Relaxed structures: MgAl2O4

In MgAl2O4, one Mg atom in 10 was replaced by P or Nb. All runs used one cell of 70 atoms, in which the atoms and the lattice relaxed.

MgAl2O4 (Cmcm), relaxed in CAM-B3LYP:
{"group": "Cmcm", "cell": {"a": 2.767, "b": 9.149, "c": 9.357}, "sites": [["Al", "8f", 0, 0.3657, 0.0733], ["Mg", "4c", 0, 0.1113, 0.25], ["O", "4a", 0, 0, 0], ["O", "4c", 0, 0.4523, 0.25], ["O", "8f", 0, 0.2694, 0.6099]]}

P substituting for Mg in MgAl2O4 (Cmcm), 1 in 10, spin-polarized, relaxed in HSE06:
{"group": "Amm2", "cell": {"a": 9.452, "b": 13.892, "c": 9.19}, "sites": [["Al", "4c", 0.176, 0, 0.2287], ["Al", "4c", 0.3305, 0, 0.9546], ["Al", "8f", 0.1746, 0.1995, 0.2351], ["Al", "8f", 0.1761, 0.1017, 0.7374], ["Al", "8f", 0.3107, 0.0993, 0.4614], ["Al", "8f", 0.321, 0.2023, 0.9712], ["Mg", "2a", 0, 0, 0.4934], ["Mg", "4d", 0, 0.1011, 0.9883], ["Mg", "4d", 0, 0.2002, 0.4889], ["Mg", "4e", 0.5, 0.1009, 0.2112], ["Mg", "4e", 0.5, 0.1977, 0.724], ["O", "2a", 0, 0, 0.1438], ["O", "2b", 0.5, 0, 0.0511], ["O", "4c", 0.1427, 0, 0.8687], ["O", "4c", 0.2367, 0, 0.5922], ["O", "4c", 0.3574, 0, 0.3309], ["O", "4d", 0, 0.1016, 0.6512], ["O", "4d", 0, 0.2003, 0.1474], ["O", "4e", 0.5, 0.0936, 0.5471], ["O", "4e", 0.5, 0.2053, 0.0576], ["O", "8f", 0.1364, 0.0995, 0.3668], ["O", "8f", 0.1373, 0.2028, 0.8714], ["O", "8f", 0.2494, 0.1017, 0.1023], ["O", "8f", 0.2495, 0.1978, 0.6006], ["O", "8f", 0.3542, 0.108, 0.8371], ["O", "8f", 0.3584, 0.198, 0.3339], ["P", "2b", 0.5, 0, 0.6649]]}

P substituting for Mg in MgAl2O4 (Cmcm), 1 in 10, spin-polarized, relaxed in PBEsol:
{"group": "Amm2", "cell": {"a": 9.467, "b": 13.949, "c": 9.222}, "sites": [["Al", "4c", 0.1761, 0, 0.2291], ["Al", "4c", 0.3302, 0, 0.9555], ["Al", "8f", 0.1748, 0.1996, 0.2351], ["Al", "8f", 0.1762, 0.1015, 0.7373], ["Al", "8f", 0.3117, 0.0994, 0.4618], ["Al", "8f", 0.3212, 0.2022, 0.9709], ["Mg", "2a", 0, 0, 0.4929], ["Mg", "4d", 0, 0.1009, 0.9883], ["Mg", "4d", 0, 0.2001, 0.4889], ["Mg", "4e", 0.5, 0.1009, 0.2112], ["Mg", "4e", 0.5, 0.1977, 0.7229], ["O", "2a", 0, 0, 0.1442], ["O", "2b", 0.5, 0, 0.0514], ["O", "4c", 0.1422, 0, 0.8694], ["O", "4c", 0.2367, 0, 0.5925], ["O", "4c", 0.358, 0, 0.3306], ["O", "4d", 0, 0.1016, 0.6511], ["O", "4d", 0, 0.2003, 0.1474], ["O", "4e", 0.5, 0.0944, 0.547], ["O", "4e", 0.5, 0.2051, 0.0572], ["O", "8f", 0.1363, 0.0995, 0.3673], ["O", "8f", 0.1373, 0.2027, 0.8718], ["O", "8f", 0.2496, 0.1014, 0.102], ["O", "8f", 0.2497, 0.1979, 0.6007], ["O", "8f", 0.3549, 0.1076, 0.8363], ["O", "8f", 0.3588, 0.1981, 0.3332], ["P", "2b", 0.5, 0, 0.6679]]}

P substituting for Mg in MgAl2O4 (Cmcm), 1 in 10, spin-polarized, relaxed in r2SCAN:
{"group": "Amm2", "cell": {"a": 9.465, "b": 13.908, "c": 9.203}, "sites": [["Al", "4c", 0.1758, 0, 0.2287], ["Al", "4c", 0.3305, 0, 0.9551], ["Al", "8f", 0.1745, 0.1996, 0.235], ["Al", "8f", 0.176, 0.1016, 0.7374], ["Al", "8f", 0.3108, 0.0994, 0.4615], ["Al", "8f", 0.3212, 0.2023, 0.9713], ["Mg", "2a", 0, 0, 0.4931], ["Mg", "4d", 0, 0.101, 0.988], ["Mg", "4d", 0, 0.2001, 0.4886], ["Mg", "4e", 0.5, 0.1009, 0.2117], ["Mg", "4e", 0.5, 0.1976, 0.724], ["O", "2a", 0, 0, 0.1439], ["O", "2b", 0.5, 0, 0.0513], ["O", "4c", 0.1424, 0, 0.8688], ["O", "4c", 0.2362, 0, 0.5921], ["O", "4c", 0.3575, 0, 0.331], ["O", "4d", 0, 0.1017, 0.6511], ["O", "4d", 0, 0.2003, 0.1473], ["O", "4e", 0.5, 0.0942, 0.5467], ["O", "4e", 0.5, 0.2052, 0.0577], ["O", "8f", 0.1364, 0.0995, 0.3668], ["O", "8f", 0.1372, 0.2028, 0.8713], ["O", "8f", 0.2493, 0.1016, 0.1023], ["O", "8f", 0.2495, 0.1978, 0.6006], ["O", "8f", 0.3541, 0.1079, 0.8373], ["O", "8f", 0.3585, 0.1981, 0.3339], ["P", "2b", 0.5, 0, 0.6651]]}

P substituting for Mg in MgAl2O4 (Cmcm), 1 in 10, spin-polarized, relaxed in CAM-B3LYP:
{"group": "Amm2", "cell": {"a": 9.454, "b": 13.869, "c": 9.185}, "sites": [["Al", "4c", 0.1756, 0, 0.2283], ["Al", "4c", 0.3307, 0, 0.9548], ["Al", "8f", 0.1742, 0.1995, 0.2349], ["Al", "8f", 0.1758, 0.1017, 0.7373], ["Al", "8f", 0.3106, 0.0994, 0.4613], ["Al", "8f", 0.3213, 0.2023, 0.9716], ["Mg", "2a", 0, 0, 0.4933], ["Mg", "4d", 0, 0.1011, 0.988], ["Mg", "4d", 0, 0.2003, 0.4885], ["Mg", "4e", 0.5, 0.1008, 0.2117], ["Mg", "4e", 0.5, 0.198, 0.7248], ["O", "2a", 0, 0, 0.143], ["O", "2b", 0.5, 0, 0.0515], ["O", "4c", 0.1428, 0, 0.8681], ["O", "4c", 0.2369, 0, 0.592], ["O", "4c", 0.3572, 0, 0.3312], ["O", "4d", 0, 0.1017, 0.6504], ["O", "4d", 0, 0.2003, 0.1467], ["O", "4e", 0.5, 0.0935, 0.5475], ["O", "4e", 0.5, 0.2052, 0.0587], ["O", "8f", 0.1366, 0.0995, 0.3663], ["O", "8f", 0.1372, 0.2029, 0.8708], ["O", "8f", 0.2491, 0.1018, 0.1025], ["O", "8f", 0.2494, 0.1978, 0.6005], ["O", "8f", 0.3539, 0.1081, 0.838], ["O", "8f", 0.3583, 0.198, 0.3345], ["P", "2b", 0.5, 0, 0.6645]]}

Nb substituting for Mg in MgAl2O4 (Cmcm), 1 in 10, spin-polarized, relaxed in HSE06:
70
Lattice="-6.9605 4.6031 -0.0103 -6.9605 -4.6031 0.0103 0 -0.0209 9.3769" pbc="T T T"
O -8.344 0.017 0.021
O -2.797 0.017 0.021
O -5.57 0.049 0.125
Al -6.969 -1.268 0.691
Al -4.172 -1.268 0.691
Al -9.717 -1.204 0.677
Al -8.385 3.399 0.666
Al -5.57 3.384 0.703
O -8.351 -2.486 1.024
O -5.57 -2.479 1.033
O -9.751 2.117 1.014
O -7.04 2.191 0.968
O -4.1 2.191 0.968
Nb -5.57 1.055 2.169
O -12.531 -0.382 2.347
Mg -11.13 1.036 2.349
Mg -8.351 0.998 2.329
Mg -2.79 0.998 2.329
Mg -6.971 -3.567 2.359
O -7.034 -0.553 2.38
O -4.107 -0.553 2.38
O -9.755 -0.446 2.354
O -1.386 -0.446 2.354
O -8.367 -2.517 3.677
O -5.57 -2.506 3.688
O -9.735 2.087 3.667
O -6.973 2.09 3.663
O -4.168 2.09 3.663
Al -5.57 3.332 3.948
Al -9.743 -1.256 4.01
Al -6.966 -1.279 4.044
Al -4.174 -1.279 4.044
Al -8.358 3.347 3.999
O -11.135 -0.032 4.7
O -8.348 -0.035 4.722
O -2.793 -0.035 4.722
O -6.967 4.572 4.689
O -5.57 -0.07 4.802
Al -8.365 -3.391 5.385
Al -5.57 -3.409 5.377
Al -9.736 1.212 5.375
Al -6.958 1.216 5.387
Al -4.183 1.216 5.387
O -6.971 -2.161 5.736
O -4.17 -2.161 5.736
O -9.755 -2.145 5.724
O -8.346 2.459 5.714
O -5.57 2.457 5.706
Mg -11.138 -1.023 7.017
Mg -8.356 -1.036 7.031
Mg -5.57 -1.038 6.961
Mg -2.785 -1.036 7.031
O -12.531 0.426 7.031
O -9.743 0.429 7.036
O -1.398 0.429 7.036
Mg -6.964 3.58 7.007
O -6.962 0.427 7.058
O -4.179 0.427 7.058
O -9.715 -2.12 8.327
O -6.949 -2.117 8.35
O -4.192 -2.117 8.35
O -8.386 2.483 8.316
O -5.57 2.465 8.35
Al -8.337 -3.369 8.694
Al -5.57 -3.377 8.696
Al -9.764 1.234 8.683
Al -6.994 1.258 8.674
Al -4.147 1.258 8.674
O -6.967 -4.597 9.373
O -11.134 0.006 9.362

Nb substituting for Mg in MgAl2O4 (Cmcm), 1 in 10, spin-polarized, relaxed in PBEsol:
70
Lattice="-6.9967 4.6177 -0.0078 -6.9967 -4.6177 0.0078 0 -0.0157 9.3897" pbc="T T T"
O -8.39 0.012 0.014
O -2.809 0.012 0.014
O -5.599 0.055 0.14
Al -7.003 -1.267 0.69
Al -4.196 -1.267 0.69
Al -9.763 -1.207 0.674
Al -8.432 3.41 0.667
Al -5.599 3.364 0.746
O -8.384 -2.494 1.028
O -5.599 -2.484 1.039
O -9.812 2.124 1.02
O -7.112 2.166 0.986
O -4.087 2.166 0.986
Nb -5.599 1.071 2.17
Mg -8.406 1.015 2.327
Mg -2.792 1.015 2.327
Mg -7.008 -3.57 2.358
O -7.07 -0.521 2.378
O -4.129 -0.521 2.378
O -12.596 -0.354 2.354
O -9.806 -0.445 2.356
O -1.392 -0.445 2.356
Mg -11.187 1.047 2.35
O -8.408 -2.52 3.673
O -5.599 -2.502 3.684
O -9.788 2.098 3.665
O -7.01 2.081 3.66
O -4.189 2.081 3.66
Al -5.599 3.337 3.937
Al -9.794 -1.256 4.013
Al -7.001 -1.271 4.046
Al -4.198 -1.271 4.046
Al -8.401 3.361 4.005
O -11.192 -0.03 4.701
O -8.392 -0.034 4.732
O -2.807 -0.034 4.732
O -7.004 4.587 4.693
O -5.599 -0.07 4.817
Al -8.407 -3.399 5.388
Al -5.599 -3.419 5.378
Al -9.788 1.219 5.381
Al -6.993 1.221 5.396
Al -4.205 1.221 5.396
O -7.008 -2.163 5.743
O -4.191 -2.163 5.743
O -9.809 -2.145 5.728
O -8.387 2.472 5.721
O -5.599 2.473 5.715
Mg -11.196 -1.023 7.031
Mg -8.399 -1.035 7.037
Mg -5.599 -1.047 6.971
Mg -2.8 -1.035 7.037
O -12.596 0.428 7.041
O -9.794 0.434 7.045
O -1.405 0.434 7.045
Mg -7 3.594 7.023
O -6.995 0.431 7.07
O -4.204 0.431 7.07
O -9.764 -2.119 8.333
O -8.431 2.499 8.325
O -6.98 -2.117 8.356
O -4.218 -2.117 8.356
O -5.599 2.476 8.384
Al -8.377 -3.376 8.702
Al -5.599 -3.394 8.713
Al -9.818 1.241 8.694
Al -7.035 1.263 8.688
Al -4.164 1.263 8.688
O -7.005 -4.616 9.388
O -11.19 0.001 9.38

Nb substituting for Mg in MgAl2O4 (Cmcm), 1 in 10, spin-polarized, relaxed in r2SCAN:
70
Lattice="-6.9736 4.6078 -0.0082 -6.9736 -4.6078 0.0082 0 -0.0166 9.3897" pbc="T T T"
O -8.362 0.013 0.017
O -2.8 0.013 0.017
O -5.581 0.043 0.12
Al -6.98 -1.268 0.69
Al -4.182 -1.268 0.69
Al -9.731 -1.204 0.676
Al -8.404 3.404 0.668
Al -5.581 3.373 0.723
O -8.361 -2.487 1.024
O -5.581 -2.481 1.035
O -9.774 2.121 1.016
O -7.074 2.181 0.973
O -4.087 2.181 0.973
Nb -5.581 1.067 2.179
Mg -8.375 1.01 2.329
Mg -2.787 1.01 2.329
Mg -6.983 -3.566 2.36
O -7.05 -0.542 2.378
O -4.112 -0.542 2.378
O -12.554 -0.374 2.352
O -9.773 -0.444 2.356
O -1.389 -0.444 2.356
Mg -11.152 1.041 2.351
O -8.381 -2.514 3.678
O -5.581 -2.5 3.689
O -9.754 2.094 3.67
O -6.99 2.096 3.673
O -4.172 2.096 3.673
Al -9.76 -1.253 4.014
Al -6.979 -1.274 4.046
Al -4.182 -1.274 4.046
Al -5.581 3.341 3.956
Al -8.375 3.355 4.006
O -11.156 -0.027 4.704
O -8.364 -0.032 4.728
O -2.798 -0.032 4.728
O -6.979 4.58 4.696
O -5.581 -0.067 4.809
Al -8.38 -3.391 5.392
Al -5.581 -3.409 5.384
Al -9.756 1.217 5.383
Al -6.972 1.22 5.398
Al -4.19 1.22 5.398
O -6.984 -2.16 5.742
O -4.178 -2.16 5.742
O -9.772 -2.144 5.731
O -8.363 2.464 5.723
O -5.581 2.463 5.719
Mg -11.158 -1.024 7.031
Mg -8.372 -1.037 7.038
Mg -5.581 -1.041 6.974
Mg -2.79 -1.037 7.038
O -12.554 0.427 7.041
O -9.762 0.432 7.045
O -1.4 0.432 7.045
Mg -6.977 3.584 7.023
O -6.975 0.429 7.067
O -4.187 0.429 7.067
O -9.732 -2.12 8.334
O -8.403 2.488 8.326
O -6.96 -2.119 8.358
O -4.202 -2.119 8.358
O -5.581 2.466 8.373
Al -8.351 -3.37 8.701
Al -5.581 -3.383 8.707
Al -9.784 1.237 8.693
Al -7.01 1.259 8.685
Al -4.152 1.259 8.685
O -6.981 -4.604 9.385
O -11.155 0.004 9.377

Nb substituting for Mg in MgAl2O4 (Cmcm), 1 in 10, spin-polarized, relaxed in CAM-B3LYP:
70
Lattice="-6.9476 4.6012 -0.0111 -6.9476 -4.6012 0.0111 0 -0.0225 9.3824" pbc="T T T"
O -8.329 0.017 0.024
O -2.791 0.017 0.024
O -5.56 0.047 0.122
Al -6.958 -1.269 0.695
Al -4.162 -1.269 0.695
Al -9.7 -1.205 0.681
Al -8.367 3.397 0.67
Al -5.56 3.401 0.686
O -8.339 -2.483 1.024
O -5.56 -2.476 1.031
O -9.729 2.118 1.012
O -7.014 2.206 0.957
O -4.106 2.206 0.957
Nb -5.56 1.057 2.174
O -12.508 -0.387 2.347
Mg -8.338 0.994 2.337
Mg -2.783 0.994 2.337
Mg -6.956 -3.567 2.361
O -7.025 -0.561 2.383
O -4.095 -0.561 2.383
O -9.738 -0.442 2.357
O -1.382 -0.442 2.357
Mg -11.111 1.034 2.35
O -8.353 -2.515 3.683
O -5.56 -2.505 3.693
O -9.715 2.086 3.672
O -6.96 2.102 3.673
O -4.16 2.102 3.673
Al -9.726 -1.256 4.011
Al -6.956 -1.282 4.044
Al -4.164 -1.282 4.044
Al -8.342 3.345 4
Al -5.56 3.339 3.959
O -11.115 -0.031 4.705
O -8.333 -0.035 4.722
O -2.787 -0.035 4.722
O -6.952 4.57 4.694
O -5.56 -0.069 4.8
Al -8.35 -3.392 5.394
Al -5.56 -3.407 5.385
Al -9.718 1.209 5.383
Al -6.946 1.214 5.393
Al -4.174 1.214 5.393
O -6.958 -2.164 5.739
O -4.162 -2.164 5.739
O -9.736 -2.149 5.729
O -8.332 2.452 5.718
O -5.56 2.451 5.711
Mg -11.117 -1.026 7.018
Mg -8.341 -1.041 7.039
Mg -5.56 -1.037 6.961
Mg -2.779 -1.041 7.039
O -12.508 0.421 7.034
O -9.725 0.421 7.041
O -1.395 0.421 7.041
Mg -6.95 3.575 7.007
O -6.95 0.42 7.061
O -4.17 0.42 7.061
O -9.696 -2.126 8.332
O -8.372 2.475 8.321
O -5.56 2.46 8.343
O -6.938 -2.122 8.357
O -4.183 -2.122 8.357
Al -8.323 -3.372 8.697
Al -5.56 -3.372 8.694
Al -9.745 1.229 8.686
Al -6.98 1.256 8.673
Al -4.14 1.256 8.673
O -6.952 -4.593 9.376
O -11.115 0.008 9.365
